Relaxed structures: Fe4Co3Ni

Shear strain was applied to Fe4Co3Ni between [100] and [010]. The strain is the decrease of the right angle between them, in hundredths of a radian. Only the atoms relaxed in the strained cells.

Fe4Co3Ni (Cmmm), +1.5% shear strain between [100] and [010], spin-polarized, relaxed in PBEsol (VASP):
{"group": "P2/m", "cell": {"a": 5.579, "b": 2.848, "c": 6.15, "beta": 116.11}, "sites": [["Co", "1e", 0.5, 0.5, 0], ["Co", "2n", 0.2474, 0.5, 0.4955], ["Fe", "2m", 0.1273, 0, 0.7489], ["Fe", "2m", 0.3785, 0, 0.2514], ["Ni", "1b", 0, 0.5, 0]]}

Fe4Co3Ni (Cmmm), +3% shear strain between [100] and [010], spin-polarized, relaxed in PBEsol (VASP):
{"group": "P2/m", "cell": {"a": 5.579, "b": 2.848, "c": 6.113, "beta": 115.42}, "sites": [["Co", "1e", 0.5, 0.5, 0], ["Co", "2n", 0.2469, 0.5, 0.4955], ["Fe", "2m", 0.1275, 0, 0.7492], ["Fe", "2m", 0.3787, 0, 0.2517], ["Ni", "1b", 0, 0.5, 0]]}

Fe4Co3Ni (Cmmm), +4.5% shear strain between [100] and [010], spin-polarized, relaxed in PBEsol (VASP):
{"group": "P2/m", "cell": {"a": 5.58, "b": 2.848, "c": 6.076, "beta": 114.73}, "sites": [["Co", "1e", 0.5, 0.5, 0], ["Co", "2n", 0.2464, 0.5, 0.4955], ["Fe", "2m", 0.1276, 0, 0.7495], ["Fe", "2m", 0.3788, 0, 0.2519], ["Ni", "1b", 0, 0.5, 0]]}
